Relaxed structures: ScAl2

In ScAl2, every Sc atom was replaced by Sr, Ba, La or Lu. Each began in the structure of ScAl2, and the atoms and the lattice relaxed within its symmetry.

ScAl2 (Fd-3m), relaxed in PW91 (SIESTA):
{"group": "Fd-3m", "origin": 2, "cell": {"a": 7.598}, "sites": [["Al", "16c", 0, 0, 0], ["Sc", "8b", 0.125, 0.125, 0.625]]}

SrAl2 (Fd-3m), relaxed in PW91 (SIESTA):
{"group": "Fd-3m", "origin": 2, "cell": {"a": 8.288}, "sites": [["Al", "16c", 0, 0, 0], ["Sr", "8b", 0.125, 0.125, 0.625]]}

BaAl2 (Fd-3m), relaxed in PW91 (SIESTA):
{"group": "Fd-3m", "origin": 2, "cell": {"a": 8.534}, "sites": [["Al", "16c", 0, 0, 0], ["Ba", "8b", 0.125, 0.125, 0.625]]}

LaAl2 (Fd-3m), relaxed in PW91 (SIESTA):
{"group": "Fd-3m", "origin": 2, "cell": {"a": 8.168}, "sites": [["Al", "16c", 0, 0, 0], ["La", "8b", 0.125, 0.125, 0.625]]}

LuAl2 (Fd-3m), relaxed in PW91 (SIESTA):
{"group": "Fd-3m", "origin": 2, "cell": {"a": 7.737}, "sites": [["Al", "16c", 0, 0, 0], ["Lu", "8b", 0.125, 0.125, 0.625]]}

LaAl2 (Fd-3m), held on the lattice of ScAl2, relaxed in PBEsol (our DFT code):
{"group": "Fd-3m", "origin": 2, "cell": {"a": 7.527}, "sites": [["Al", "16c", 0, 0, 0], ["La", "8b", 0.125, 0.125, 0.625]]}

LaAl2 (Fd-3m), held on the lattice of ScAl2, relaxed in r2SCAN (our DFT code):
{"group": "Fd-3m", "origin": 2, "cell": {"a": 7.557}, "sites": [["Al", "16c", 0, 0, 0], ["La", "8b", 0.125, 0.125, 0.625]]}

LaAl2 (Fd-3m), held on the lattice of ScAl2, relaxed in PW91 (SIESTA):
{"group": "Fd-3m", "origin": 2, "cell": {"a": 7.598}, "sites": [["Al", "16c", 0, 0, 0], ["La", "8b", 0.125, 0.125, 0.625]]}
